Relaxed structures from a DFT study of B on Dy's site in Dy2O3 (Ia-3)

They can include metastable forms and reference structures, such as a clean host or a free molecule. Learned potentials proposed many of the starting structures, and made any amorphous part.

A periodic cell (BDy31O48), relaxed in r2SCAN:
80
Lattice="0 0 -10.5989 0 10.5989 0 10.5989 0 0" pbc="T T T"
Dy 5.331 10.568 -10.58
Dy 2.649 2.992 -10.53
B 0.586 0.584 -10.001
O 6.81 3.885 -9.578
O 3.855 1.377 -9.54
O 1.471 6.78 -9.514
O 10.063 1.21 -9.388
O 1.205 10.07 -9.374
O 8.87 9.043 -9.35
O 1.044 3.845 -9.195
O 6.307 6.75 -9.233
O 4.199 9.122 -9.191
O 6.787 1.059 -9.109
O 3.906 4.235 -9.096
O 9.247 6.294 -9.082
Dy 10.505 7.987 -8.351
Dy 5.341 2.64 -8.302
Dy 7.602 5.27 -7.961
Dy 2.999 0.042 -7.937
Dy 2.281 5.332 -7.934
Dy 8.296 10.518 -7.936
Dy 0.052 2.637 -7.583
Dy 5.287 7.929 -7.611
O 9.22 4.21 -6.806
O 3.912 6.332 -6.785
O 6.667 9.54 -6.795
O 1.386 1.033 -6.728
O 4.243 1.475 -6.677
O 6.343 3.785 -6.669
O 1.004 6.799 -6.685
O 9.592 9.093 -6.622
O 9.126 1.379 -6.392
O 6.778 6.647 -6.357
O 3.775 9.211 -6.36
O 1.486 3.896 -6.34
Dy 7.94 2.96 -5.293
Dy 5.29 5.279 -5.291
Dy 10.57 5.29 -5.311
Dy 2.622 7.592 -5.3
Dy 7.938 8.257 -5.298
Dy 5.27 10.56 -5.28
Dy 10.573 10.595 -5.256
Dy 2.65 2.271 -5.242
O 6.763 1.338 -4.276
O 9.057 6.617 -4.269
O 1.495 9.238 -4.28
O 3.796 3.903 -4.239
O 6.314 9.048 -3.953
O 9.553 3.777 -3.914
O 4.225 6.77 -3.922
O 3.897 0.994 -3.773
O 1.068 1.462 -3.797
O 6.659 4.214 -3.803
O 1.35 6.297 -3.82
O 9.202 9.52 -3.804
Dy 5.283 2.61 -2.981
Dy 10.581 7.913 -2.988
Dy 7.594 10.572 -2.657
Dy 2.971 5.278 -2.641
Dy 8.268 5.272 -2.641
Dy 2.229 10.496 -2.583
Dy 10.534 2.636 -2.281
Dy 5.286 7.931 -2.313
O 9.056 1.221 -1.717
O 1.392 4.187 -1.451
O 6.628 6.303 -1.525
O 1.236 8.856 -1.531
O 3.962 9.587 -1.48
O 4.222 3.764 -1.363
O 9.528 6.77 -1.379
O 6.304 1.49 -1.335
O 6.78 9.192 -1.053
O 9.106 3.949 -0.987
O 3.789 6.66 -1.029
O 1.208 1.198 -0.522
Dy 8.005 2.216 -0.077
Dy 0.004 5.319 -0.007
Dy 5.302 5.258 -0.013
Dy 7.922 7.586 0
Dy 2.649 8.292 -0.05

A periodic cell (BDy31O48, charge +4), relaxed in r2SCAN:
80
Lattice="0 0 -10.5989 0 10.5989 0 10.5989 0 0" pbc="T T T"
Dy 0.013 5.295 -10.596
Dy 8.002 2.267 -10.538
Dy 2.774 3.118 -10.494
O 3.769 1.381 -9.626
O 6.867 3.893 -9.581
O 1.488 6.745 -9.554
O 9.311 9.402 -9.573
B 10.365 10.37 -9.5
O 6.393 6.853 -9.254
O 9.913 1.086 -9.215
O 1.058 3.821 -9.22
O 4.119 9.115 -9.246
O 1.045 9.832 -9.195
O 6.717 1.049 -9.099
O 3.957 4.285 -9.113
O 9.246 6.395 -9.125
Dy 5.341 2.669 -8.284
Dy 10.596 7.882 -8.245
Dy 7.628 5.32 -7.956
Dy 2.958 0.064 -7.923
Dy 2.32 5.333 -7.928
Dy 8.223 10.58 -7.834
Dy 0.072 2.643 -7.591
Dy 5.264 7.932 -7.629
O 9.252 4.246 -6.831
O 3.928 6.342 -6.786
O 6.64 9.52 -6.798
O 1.387 1.051 -6.724
O 4.244 1.494 -6.722
O 6.355 3.809 -6.696
O 1.058 6.791 -6.666
O 9.53 9.096 -6.676
O 9.105 1.377 -6.382
O 1.506 3.922 -6.355
O 6.78 6.668 -6.374
O 3.772 9.249 -6.358
Dy 5.309 0.01 -5.328
Dy 2.7 2.349 -5.296
Dy 7.941 3.003 -5.335
Dy 0.009 5.301 -5.323
Dy 5.316 5.303 -5.298
Dy 2.682 7.582 -5.293
Dy 7.908 8.254 -5.311
Dy 10.575 10.594 -5.311
O 6.835 1.36 -4.26
O 1.508 9.197 -4.253
O 3.847 3.924 -4.222
O 9.102 6.669 -4.245
O 9.564 3.809 -3.942
O 4.265 6.788 -3.899
O 6.337 9.124 -3.906
O 9.203 9.536 -3.855
O 3.983 1.061 -3.822
O 1.119 1.486 -3.838
O 6.705 4.258 -3.814
O 1.364 6.327 -3.774
Dy 10.514 7.912 -3.06
Dy 5.373 2.673 -2.98
Dy 2.391 10.55 -2.867
Dy 3.017 5.291 -2.652
Dy 7.605 10.52 -2.71
Dy 8.277 5.297 -2.642
Dy 10.587 2.756 -2.423
Dy 5.287 7.951 -2.293
O 9.592 0.808 -1.536
O 1.423 4.089 -1.486
O 6.723 6.402 -1.481
O 0.699 9.595 -1.507
O 3.837 9.577 -1.487
O 6.542 1.508 -1.355
O 9.611 6.798 -1.375
O 4.317 3.822 -1.345
O 9.137 3.844 -1.058
O 3.778 6.72 -1.002
O 6.778 9.248 -1.03
O 0.231 0.26 -0.93
Dy 5.31 0.014 -0.009
Dy 5.368 5.347 -0.009
Dy 7.99 7.665 -0.035
Dy 2.639 8.34 -0.004

A periodic cell (BDy31O48, charge -1, atomic moments summing to 0.6 μB), relaxed in r2SCAN:
80
Lattice="0 0 -10.5989 0 10.5989 0 10.5989 0 0" pbc="T T T"
B 0.521 0.568 -9.959
O 6.829 3.909 -9.585
O 3.849 1.392 -9.499
O 1.482 6.78 -9.533
O 8.884 9.06 -9.369
O 9.998 1.195 -9.346
O 1.147 10.054 -9.332
O 1.046 3.823 -9.23
O 6.336 6.787 -9.238
O 4.185 9.14 -9.222
O 6.774 1.072 -9.135
O 3.919 4.239 -9.135
O 9.254 6.309 -9.095
Dy 10.518 8.007 -8.369
Dy 5.343 2.655 -8.318
Dy 2.993 0.053 -7.951
Dy 2.291 5.317 -7.971
Dy 7.611 5.287 -7.969
Dy 8.296 10.537 -7.959
Dy 0.049 2.654 -7.596
Dy 5.284 7.94 -7.639
O 9.222 4.229 -6.807
O 3.915 6.332 -6.809
O 6.678 9.527 -6.829
O 1.38 1.047 -6.749
O 4.249 1.488 -6.703
O 6.35 3.794 -6.677
O 1.015 6.805 -6.705
O 9.593 9.099 -6.642
O 9.117 1.392 -6.394
O 1.485 3.91 -6.363
O 6.776 6.654 -6.365
O 3.783 9.214 -6.393
Dy 2.646 2.269 -5.264
Dy 7.929 2.969 -5.281
Dy 5.293 5.276 -5.293
Dy 10.58 5.306 -5.32
Dy 2.623 7.615 -5.314
Dy 7.948 8.264 -5.315
Dy 5.286 10.567 -5.326
Dy 10.591 10.597 -5.26
O 6.746 1.351 -4.282
O 3.779 3.906 -4.26
O 9.066 6.631 -4.279
O 1.502 9.255 -4.297
O 6.33 9.059 -3.98
O 3.892 0.938 -3.904
O 9.56 3.793 -3.919
O 4.235 6.782 -3.946
O 1.044 1.478 -3.841
O 6.642 4.216 -3.795
O 1.357 6.322 -3.837
O 9.206 9.529 -3.82
Dy 0.011 7.951 -2.993
Dy 5.175 2.564 -2.948
Dy 2.987 5.302 -2.652
Dy 8.271 5.28 -2.651
Dy 7.602 10.595 -2.677
Dy 2.285 0.017 -2.526
Dy 10.563 2.644 -2.292
Dy 5.302 7.943 -2.338
O 9.07 1.237 -1.735
O 1.4 4.229 -1.473
O 6.652 6.334 -1.532
O 1.24 8.912 -1.538
O 3.97 9.543 -1.52
O 6.346 1.516 -1.36
O 4.293 3.901 -1.386
O 9.543 6.783 -1.391
O 6.777 9.226 -1.073
O 9.117 3.959 -1
O 3.8 6.69 -1.043
O 1.127 1.181 -0.473
Dy 5.259 0.041 -0.059
Dy 8.015 2.228 -0.089
Dy 2.701 2.932 -0.057
Dy 2.648 8.303 -0.078
Dy 0.019 5.316 -0.016
Dy 5.314 5.297 -0.015
Dy 7.934 7.615 -0.022

A periodic cell (BDy31O48, charge +4), relaxed in HSE06:
80
Lattice="0 0 -10.5989 0 10.5989 0 10.5989 0 0" pbc="T T T"
Dy 0.008 5.294 -10.595
Dy 8.053 2.24 -10.549
Dy 2.675 3.001 -10.537
Dy 2.748 8.252 -10.529
O 3.805 1.348 -9.606
O 6.881 3.866 -9.587
O 9.321 9.383 -9.61
O 1.505 6.716 -9.538
B 10.369 10.33 -9.531
O 6.363 6.813 -9.252
O 1.046 9.788 -9.318
O 9.937 1.025 -9.244
O 1.027 3.799 -9.237
O 4.187 9.088 -9.223
O 6.745 1.022 -9.11
O 3.929 4.227 -9.133
O 9.231 6.4 -9.109
Dy 5.335 2.643 -8.31
Dy 0.004 7.868 -8.253
Dy 7.618 5.291 -7.964
Dy 2.97 0.042 -7.949
Dy 2.336 5.291 -7.941
Dy 8.239 10.551 -7.84
Dy 0.067 2.6 -7.614
Dy 5.28 7.901 -7.605
O 9.249 4.203 -6.869
O 1.385 0.994 -6.769
O 3.922 6.327 -6.78
O 6.644 9.508 -6.796
O 4.256 1.464 -6.728
O 6.341 3.787 -6.697
O 1.064 6.792 -6.665
O 9.546 9.067 -6.671
O 9.107 1.345 -6.387
O 1.506 3.89 -6.386
O 6.797 6.647 -6.359
O 3.748 9.231 -6.357
Dy 0.005 5.26 -5.365
Dy 2.699 2.336 -5.335
Dy 7.939 2.976 -5.345
Dy 5.308 5.28 -5.303
Dy 2.672 7.586 -5.272
Dy 7.907 8.251 -5.31
Dy -0.001 10.587 -5.288
Dy 5.296 10.581 -5.324
O 6.823 1.338 -4.27
O 9.104 6.645 -4.272
O 3.838 3.902 -4.237
O 1.498 9.189 -4.075
O 1.088 1.526 -3.955
O 9.535 3.815 -3.98
O 4.267 6.78 -3.905
O 6.337 9.1 -3.911
O 3.963 1.046 -3.803
O 6.695 4.242 -3.806
O 1.359 6.276 -3.808
O 9.227 9.518 -3.813
Dy 10.507 7.826 -3.112
Dy 5.365 2.653 -2.979
Dy 2.384 0.079 -2.776
Dy 3.023 5.27 -2.654
Dy 8.268 5.273 -2.657
Dy 7.605 10.525 -2.709
Dy 0.047 2.808 -2.442
Dy 5.284 7.937 -2.298
O 9.544 0.948 -1.53
O 1.415 4.197 -1.48
O 6.718 6.377 -1.49
O 3.784 9.539 -1.465
O 6.55 1.503 -1.36
O 4.272 3.753 -1.352
O 9.641 6.858 -1.36
O 0.119 0.248 -1.123
O 1.211 1.176 -1.073
O 9.132 3.873 -1.073
O 3.808 6.671 -0.999
O 6.777 9.238 -1.037
Dy 5.328 0.021 -0.012
Dy 5.36 5.267 -0.013
Dy 7.968 7.641 -0.029

A periodic cell (BDy31O48, charge +3, net moment 1 μB), relaxed in HSE06:
80
Lattice="0 0 -10.5989 0 10.5989 0 10.5989 0 0" pbc="T T T"
Dy 7.917 2.336 -10.58
Dy 7.926 7.602 -10.586
Dy 2.817 8.143 -10.578
Dy 5.322 10.598 -10.584
Dy 2.646 3.006 -10.531
O 0.665 9.511 -10.513
O 3.814 1.366 -9.552
O 9.899 1.398 -9.587
O 6.808 3.915 -9.544
O 1.474 6.764 -9.505
O 8.977 9.06 -9.37
O 1.055 3.868 -9.224
O 6.297 6.784 -9.226
O 4.146 9.111 -9.162
O 6.73 1.065 -9.093
O 3.921 4.25 -9.101
O 9.219 6.251 -9.102
Dy 5.322 2.674 -8.278
Dy 10.454 7.833 -8.294
Dy 8.304 10.518 -7.964
Dy 2.322 5.323 -7.917
Dy 7.591 5.291 -7.925
Dy 3.126 0.091 -7.836
Dy 0.07 2.638 -7.646
Dy 5.319 7.931 -7.572
O 1.399 0.957 -6.836
O 9.248 4.212 -6.843
O 3.93 6.36 -6.767
O 6.691 9.566 -6.775
O 6.346 3.789 -6.665
O 1.042 6.804 -6.652
O 4.296 1.481 -6.642
O 9.622 9.082 -6.62
O 9.168 1.363 -6.44
O 1.5 3.879 -6.361
O 6.814 6.678 -6.322
O 3.818 9.246 -6.285
Dy 2.677 2.316 -5.272
Dy 7.96 2.954 -5.338
Dy 5.313 5.293 -5.288
Dy 10.596 5.287 -5.335
Dy 2.654 7.611 -5.259
Dy 7.964 8.298 -5.292
Dy 0.012 10.594 -5.286
Dy 5.35 10.578 -5.225
O 3.824 3.897 -4.255
O 9.123 6.682 -4.253
O 6.869 1.336 -4.201
O 1.536 9.236 -4.053
O 9.534 3.807 -3.967
O 1.08 1.52 -3.877
O 4.256 6.784 -3.914
O 6.404 9.111 -3.872
O 6.685 4.229 -3.811
O 1.363 6.311 -3.789
O 9.266 9.568 -3.773
O 3.916 1.023 -3.732
Dy 5.342 2.641 -2.977
Dy 10.543 7.877 -3.022
Dy 3.009 5.255 -2.674
Dy 8.26 5.308 -2.672
Dy 2.293 0.069 -2.602
Dy 7.674 10.554 -2.589
Dy 10.584 2.772 -2.391
Dy 5.31 7.944 -2.321
O 1.389 4.201 -1.51
O 6.651 6.331 -1.526
O 3.864 9.545 -1.451
O 4.247 3.741 -1.357
O 9.57 6.816 -1.363
O 9.437 1.015 -1.284
O 6.426 1.491 -1.346
O 9.091 3.925 -1.072
O 0.991 9.064 -1.114
O 3.816 6.623 -1.047
O 6.771 9.223 -1.024
O 1.094 1.356 -0.707
B 10.394 1.124 -0.255
Dy 0.001 5.3 -0.021
Dy 5.33 5.259 -0.013

A periodic cell (BDy31O48, charge +2), relaxed in HSE06:
80
Lattice="0 0 -10.5989 0 10.5989 0 10.5989 0 0" pbc="T T T"
Dy 0.015 5.286 -10.568
Dy 5.37 5.291 -10.593
Dy 8.049 2.2 -10.545
Dy 2.693 8.295 -10.547
B 10.268 10.324 -9.958
O 3.851 1.389 -9.552
O 6.903 3.881 -9.56
O 9.201 9.312 -9.557
O 1.518 6.719 -9.526
O 0.985 9.723 -9.53
O 9.844 1.026 -9.356
O 1.05 3.789 -9.236
O 6.379 6.832 -9.234
O 4.151 9.088 -9.222
O 6.729 1.011 -9.098
O 4.004 4.291 -9.066
O 9.237 6.406 -9.086
Dy 5.35 2.659 -8.292
Dy 0.004 7.932 -8.287
Dy 2.965 0.066 -7.981
Dy 2.336 5.296 -7.942
Dy 7.641 5.294 -7.943
Dy 8.277 10.531 -7.884
Dy 0.054 2.567 -7.669
Dy 5.27 7.91 -7.606
O 9.265 4.193 -6.853
O 1.367 0.976 -6.807
O 3.918 6.342 -6.756
O 6.65 9.499 -6.803
O 4.239 1.468 -6.726
O 6.369 3.786 -6.658
O 1.06 6.8 -6.663
O 9.552 9.056 -6.654
O 9.117 1.343 -6.404
O 1.498 3.874 -6.401
O 6.785 6.647 -6.353
O 3.739 9.25 -6.373
Dy 2.673 2.323 -5.332
Dy 7.988 2.968 -5.307
Dy 0.025 5.239 -5.329
Dy 5.312 5.282 -5.289
Dy 2.646 7.616 -5.261
Dy 7.916 8.246 -5.309
Dy 0.002 10.578 -5.274
Dy 5.304 10.589 -5.334
O 6.831 1.339 -4.258
O 3.816 3.91 -4.246
O 9.11 6.636 -4.247
O 1.458 9.195 -4.066
O 1.047 1.512 -4.007
O 9.596 3.771 -3.919
O 4.263 6.795 -3.912
O 6.329 9.098 -3.919
O 3.981 1.057 -3.841
O 6.71 4.24 -3.794
O 1.359 6.323 -3.806
O 9.197 9.518 -3.829
Dy 10.492 7.866 -3.07
Dy 5.345 2.661 -2.979
Dy 2.409 0.14 -2.714
Dy 7.605 10.533 -2.677
Dy 8.321 5.221 -2.624
Dy 3.016 5.302 -2.641
Dy 0.151 2.653 -2.278
Dy 5.291 7.928 -2.293
O 1.386 4.351 -1.468
O 6.734 6.366 -1.496
O 3.819 9.521 -1.471
O 9.426 0.846 -1.42
O 6.478 1.496 -1.355
O 4.331 3.839 -1.373
O 1.829 1.581 -1.305
O 9.63 6.824 -1.345
O 9.162 3.826 -1.021
O 3.809 6.691 -0.993
O 6.756 9.235 -1.032
O 10.279 10.373 -0.891
Dy 5.298 0.031 -0.009
Dy 2.708 3.027 -0.009
Dy 7.978 7.652 -0.015

A periodic cell (BDy31O48), relaxed in HSE06:
80
Lattice="0 0 -10.5989 0 10.5989 0 10.5989 0 0" pbc="T T T"
Dy 10.597 5.27 -10.58
Dy 7.939 7.619 -10.574
Dy 2.639 2.96 -10.529
O 3.818 1.348 -9.564
O 6.781 3.908 -9.573
O 1.492 6.75 -9.55
O 1.345 9.929 -9.547
O 8.932 9.124 -9.401
O 1.069 3.832 -9.191
O 6.314 6.764 -9.233
O 4.176 9.047 -9.216
O 6.627 0.995 -9.114
O 9.367 1.714 -9.082
O 3.903 4.233 -9.111
O 9.258 6.317 -9.07
Dy 10.531 8.021 -8.39
Dy 5.325 2.632 -8.311
Dy 2.982 0.04 -7.966
Dy 8.331 0.05 -7.995
Dy 7.614 5.263 -7.96
Dy 2.298 5.333 -7.932
Dy 10.571 2.655 -7.596
Dy 5.322 7.942 -7.603
O 1.372 1.018 -6.792
O 9.227 4.278 -6.753
O 3.939 6.346 -6.791
O 6.685 9.559 -6.81
O 4.229 1.482 -6.709
O 6.349 3.774 -6.668
O 1.035 6.852 -6.689
O 9.641 9.13 -6.659
O 3.769 9.231 -6.362
O 1.522 3.97 -6.31
O 6.823 6.657 -6.349
O 9.143 1.377 -6.241
Dy 10.596 0.013 -5.268
Dy 2.658 2.322 -5.315
Dy 7.966 2.992 -5.272
Dy 0 5.341 -5.301
Dy 5.315 5.29 -5.302
Dy 2.646 7.604 -5.292
Dy 7.979 8.306 -5.338
Dy 5.323 10.591 -5.337
O 6.776 1.366 -4.275
O 3.818 3.911 -4.261
O 9.127 6.716 -4.212
O 1.529 9.219 -4.162
O 6.331 9.063 -3.98
O 1.111 1.51 -3.864
O 9.585 3.825 -3.905
O 4.235 6.756 -3.936
O 3.946 1.042 -3.829
O 6.687 4.262 -3.785
O 9.228 9.542 -3.801
O 1.353 6.369 -3.747
Dy 5.319 2.638 -2.991
Dy 10.563 7.982 -2.943
Dy 2.379 0.009 -2.718
Dy 7.596 0.001 -2.65
Dy 2.968 5.236 -2.661
Dy 8.307 5.311 -2.633
Dy 5.326 7.909 -2.356
Dy 10.523 2.617 -2.306
O 9.076 1.211 -1.684
O 1.383 4.138 -1.456
O 6.665 6.316 -1.511
O 3.919 9.492 -1.529
O 6.25 1.439 -1.375
O 4.218 3.745 -1.362
O 9.595 6.823 -1.332
O 1.023 9.316 -1.203
O 3.8 6.614 -1.081
O 6.777 9.187 -1.07
O 9.099 3.977 -1.017
O 1.423 1.021 -0.77
B 1.143 10.361 -0.253
Dy 7.985 2.262 -0.023
Dy 5.316 5.246 -0.02
Dy 2.755 8.196 -0.033
Dy 5.322 10.563 -0.003

A periodic cell (BDy31O48, charge -1, net moment 1 μB), relaxed in HSE06:
80
Lattice="0 0 -10.5989 0 10.5989 0 10.5989 0 0" pbc="T T T"
Dy 7.858 2.39 -10.583
Dy 5.273 5.351 -10.58
Dy 7.97 7.612 -10.593
Dy 2.607 8.326 -10.551
O 1.497 6.617 -9.595
O 3.807 1.381 -9.489
O 9.755 1.42 -9.535
O 6.78 3.962 -9.53
O 8.956 9.081 -9.388
O 1.046 3.787 -9.258
O 6.366 6.797 -9.211
O 4.357 9.149 -9.23
O 6.718 1.11 -9.095
O 3.909 4.228 -9.125
O 9.237 6.249 -9.144
O 1.524 9.353 -8.871
Dy 5.285 2.66 -8.261
Dy 10.591 7.973 -8.319
Dy 2.3 5.293 -7.975
Dy 8.297 10.529 -7.995
Dy 7.625 5.317 -7.94
Dy 3.007 10.563 -7.93
Dy 0.068 2.638 -7.637
Dy 5.332 7.962 -7.611
O 1.401 1.061 -6.765
O 9.246 4.219 -6.825
O 3.941 6.331 -6.822
O 6.716 9.557 -6.792
O 6.354 3.812 -6.665
O 1.039 6.763 -6.681
O 4.298 1.521 -6.624
O 9.587 9.092 -6.619
O 9.133 1.38 -6.451
O 1.492 3.893 -6.365
O 6.816 6.677 -6.319
O 3.864 9.211 -6.326
Dy 2.663 2.276 -5.264
Dy 7.938 2.961 -5.323
Dy 0 5.306 -5.327
Dy 5.305 5.295 -5.287
Dy 2.647 7.616 -5.327
Dy 7.981 8.295 -5.282
Dy 0.029 10.585 -5.311
Dy 5.327 10.592 -5.282
O 9.1 6.656 -4.271
O 1.534 9.259 -4.288
O 6.844 1.346 -4.216
O 3.795 3.921 -4.248
O 9.533 3.791 -3.955
O 3.914 0.957 -3.853
O 1.031 1.486 -3.854
O 4.262 6.812 -3.938
O 6.405 9.119 -3.887
O 6.652 4.217 -3.805
O 1.381 6.325 -3.824
O 9.27 9.589 -3.764
Dy 0.054 7.959 -2.964
Dy 5.214 2.587 -2.945
Dy 8.251 5.315 -2.672
Dy 3.015 5.323 -2.642
Dy 7.66 10.564 -2.607
Dy 2.278 0.014 -2.518
Dy 0.002 2.738 -2.37
Dy 5.289 7.969 -2.293
O 1.393 4.202 -1.544
O 6.65 6.345 -1.512
O 1.21 8.968 -1.465
O 3.952 9.562 -1.488
O 6.452 1.531 -1.383
O 4.311 3.886 -1.364
O 9.552 6.775 -1.399
O 9.358 1.019 -1.256
O 9.085 3.912 -1.091
O 3.8 6.697 -1.03
O 6.797 9.245 -1.044
O 0.989 1.35 -0.596
B 10.289 1.142 -0.194
Dy 5.255 0.052 -0.038
Dy 2.693 2.921 -0.04
Dy 0.011 5.299 -0.017

A periodic cell (BDy31O48, charge -2), relaxed in HSE06:
80
Lattice="0 0 -10.5989 0 10.5989 0 10.5989 0 0" pbc="T T T"
Dy 7.857 2.397 -10.587
Dy 5.277 5.369 -10.57
Dy 2.604 8.325 -10.557
O 1.5 6.617 -9.583
O 9.735 1.423 -9.524
O 6.789 3.975 -9.525
O 3.797 1.399 -9.441
O 8.972 9.095 -9.397
O 1.029 3.784 -9.247
O 6.385 6.814 -9.209
O 4.346 9.161 -9.242
O 6.707 1.123 -9.102
O 3.928 4.241 -9.126
O 9.235 6.264 -9.134
O 1.522 9.354 -8.869
Dy 5.285 2.667 -8.255
Dy 10.592 7.974 -8.316
Dy 2.304 5.276 -7.983
Dy 8.284 10.534 -8.008
Dy 7.63 5.322 -7.933
Dy 3.006 10.564 -7.927
Dy 0.062 2.636 -7.633
Dy 5.324 7.962 -7.626
O 1.393 1.055 -6.767
O 9.243 4.222 -6.811
O 3.945 6.322 -6.828
O 6.717 9.542 -6.81
O 6.367 3.808 -6.658
O 1.042 6.754 -6.683
O 4.299 1.527 -6.622
O 9.57 9.085 -6.629
O 9.116 1.376 -6.456
O 1.486 3.887 -6.361
O 6.811 6.674 -6.32
O 3.87 9.202 -6.336
Dy 2.65 2.26 -5.258
Dy 7.93 2.959 -5.293
Dy 0.004 5.303 -5.321
Dy 5.311 5.275 -5.274
Dy 2.651 7.61 -5.328
Dy 7.979 8.286 -5.284
Dy 0.029 10.569 -5.309
Dy 5.338 10.592 -5.302
O 3.794 3.906 -4.257
O 9.104 6.653 -4.268
O 1.512 9.231 -4.327
O 6.829 1.337 -4.219
O 3.886 0.889 -3.917
O 0.992 1.463 -3.87
O 9.554 3.786 -3.942
O 4.27 6.803 -3.941
O 6.408 9.114 -3.897
O 6.667 4.236 -3.804
O 1.387 6.321 -3.826
O 9.264 9.578 -3.767
Dy 0.073 7.97 -2.962
Dy 5.119 2.522 -2.899
Dy 8.259 5.306 -2.662
Dy 3.026 5.32 -2.638
Dy 7.664 10.569 -2.61
Dy 2.313 0.067 -2.482
Dy 0.05 2.738 -2.356
Dy 5.297 7.964 -2.298
O 1.398 4.252 -1.518
O 6.667 6.355 -1.503
O 1.208 8.982 -1.46
O 3.948 9.512 -1.503
O 6.481 1.54 -1.397
O 4.355 3.947 -1.372
O 9.558 6.782 -1.393
O 9.351 1.023 -1.251
O 9.103 3.91 -1.083
O 6.792 9.258 -1.055
O 3.803 6.701 -1.025
O 0.975 1.347 -0.574
B 10.273 1.143 -0.183
Dy 5.195 0.106 -0.089
Dy 2.73 2.902 -0.088
Dy 0.017 5.293 -0.004
Dy 7.976 7.632 0

A periodic cell (BDy31O48, charge +1, net moment 1 μB), relaxed in HSE06:
80
Lattice="0 0 -10.5989 0 10.5989 0 10.5989 0 0" pbc="T T T"
Dy -0.001 5.271 -10.589
Dy 7.944 7.615 -10.583
Dy 5.323 10.553 -10.596
Dy 2.656 2.954 -10.535
O 3.846 1.35 -9.557
O 6.786 3.925 -9.572
O 1.496 6.742 -9.548
O 1.347 9.945 -9.543
O 8.948 9.127 -9.403
O 9.417 1.679 -9.165
O 1.055 3.801 -9.192
O 6.321 6.774 -9.229
O 4.185 9.056 -9.212
O 6.702 1.045 -9.129
O 3.902 4.233 -9.109
O 9.265 6.319 -9.073
Dy 10.539 8.002 -8.381
Dy 5.33 2.646 -8.301
Dy 2.993 0.045 -7.961
Dy 7.618 5.284 -7.955
Dy 8.28 10.546 -7.961
Dy 2.305 5.338 -7.936
Dy 5.304 7.926 -7.6
Dy 0.054 2.711 -7.523
O 1.381 1.031 -6.782
O 9.245 4.277 -6.76
O 3.929 6.34 -6.788
O 6.676 9.542 -6.812
O 4.244 1.482 -6.704
O 6.358 3.787 -6.671
O 1.035 6.845 -6.686
O 9.619 9.114 -6.652
O 9.136 1.388 -6.369
O 3.769 9.232 -6.361
O 1.518 3.963 -6.307
O 6.817 6.66 -6.344
Dy 10.59 0.01 -5.279
Dy 2.675 2.314 -5.299
Dy 7.962 2.989 -5.288
Dy 5.314 5.295 -5.297
Dy -0.001 5.357 -5.281
Dy 2.644 7.61 -5.287
Dy 7.97 8.287 -5.312
Dy 5.316 10.584 -5.324
O 6.793 1.359 -4.281
O 3.814 3.915 -4.261
O 9.131 6.72 -4.206
O 1.514 9.232 -4.176
O 6.335 9.065 -3.971
O 1.098 1.506 -3.871
O 9.581 3.813 -3.913
O 4.234 6.762 -3.932
O 3.945 1.039 -3.829
O 6.692 4.253 -3.793
O 9.231 9.556 -3.803
O 1.352 6.378 -3.74
Dy 5.308 2.646 -3.012
Dy 10.566 7.99 -2.934
Dy 2.372 0.008 -2.718
Dy 2.968 5.242 -2.657
Dy 7.601 10.587 -2.651
Dy 8.303 5.317 -2.641
Dy 10.526 2.619 -2.305
Dy 5.321 7.913 -2.35
O 9.071 1.211 -1.642
O 1.385 4.13 -1.454
O 6.665 6.319 -1.511
O 3.922 9.508 -1.515
O 6.234 1.445 -1.39
O 4.232 3.751 -1.363
O 9.599 6.818 -1.334
O 1.031 9.317 -1.2
O 3.798 6.622 -1.076
O 6.782 9.193 -1.064
O 9.087 3.976 -1.026
O 1.418 1.029 -0.768
B 1.15 10.361 -0.251
Dy 7.873 2.306 -0.127
Dy 5.308 5.267 -0.015
Dy 2.756 8.2 -0.026

A periodic cell (BDy31O48, charge +4), relaxed in DD-RSH-CAM:
80
Lattice="0 0 -10.5989 0 10.5989 0 10.5989 0 0" pbc="T T T"
Dy 8.056 2.24 -10.553
Dy 0.006 5.295 -10.596
Dy 2.676 3 -10.537
Dy 2.753 8.247 -10.524
O 3.809 1.348 -9.603
O 6.88 3.865 -9.587
O 9.331 9.385 -9.598
O 1.502 6.717 -9.537
B 10.367 10.325 -9.52
O 6.366 6.809 -9.253
O 1.035 9.79 -9.313
O 9.941 1.008 -9.239
O 1.03 3.802 -9.238
O 4.187 9.093 -9.22
O 6.749 1.025 -9.114
O 3.93 4.226 -9.137
O 9.231 6.403 -9.114
Dy 5.335 2.644 -8.309
Dy 0.003 7.867 -8.248
Dy 7.619 5.291 -7.965
Dy 2.969 0.042 -7.948
Dy 2.34 5.29 -7.94
Dy 8.237 10.55 -7.839
Dy 0.07 2.597 -7.616
Dy 5.28 7.901 -7.607
O 9.25 4.2 -6.867
O 1.387 0.997 -6.763
O 3.921 6.329 -6.776
O 6.643 9.506 -6.792
O 4.254 1.461 -6.727
O 6.345 3.791 -6.698
O 1.066 6.787 -6.666
O 9.543 9.069 -6.67
O 9.111 1.345 -6.389
O 1.503 3.889 -6.39
O 6.793 6.647 -6.362
O 3.752 9.23 -6.358
Dy 0.005 5.258 -5.365
Dy 2.698 2.338 -5.334
Dy 7.94 2.974 -5.345
Dy 5.308 5.279 -5.304
Dy 2.671 7.587 -5.273
Dy 7.906 8.249 -5.31
Dy 5.295 10.58 -5.322
Dy 10.598 10.587 -5.289
O 6.819 1.338 -4.268
O 9.103 6.642 -4.274
O 3.842 3.901 -4.236
O 1.494 9.189 -4.069
O 1.09 1.522 -3.955
O 9.532 3.819 -3.982
O 4.265 6.778 -3.905
O 6.339 9.104 -3.91
O 3.962 1.047 -3.806
O 6.695 4.239 -3.81
O 1.36 6.279 -3.813
O 9.226 9.514 -3.817
Dy 10.503 7.822 -3.117
Dy 5.365 2.654 -2.978
Dy 2.384 0.081 -2.774
Dy 3.022 5.269 -2.655
Dy 8.266 5.272 -2.658
Dy 7.608 10.526 -2.709
Dy 0.05 2.812 -2.447
Dy 5.285 7.939 -2.3
O 9.557 0.956 -1.528
O 1.418 4.197 -1.475
O 6.718 6.379 -1.488
O 3.782 9.539 -1.46
O 6.552 1.498 -1.361
O 4.271 3.758 -1.353
O 9.635 6.852 -1.364
O 0.112 0.27 -1.124
O 1.188 1.177 -1.088
O 9.137 3.872 -1.075
O 3.813 6.672 -1.002
O 6.777 9.238 -1.039
Dy 5.329 0.02 -0.011
Dy 5.361 5.267 -0.013
Dy 7.968 7.641 -0.03
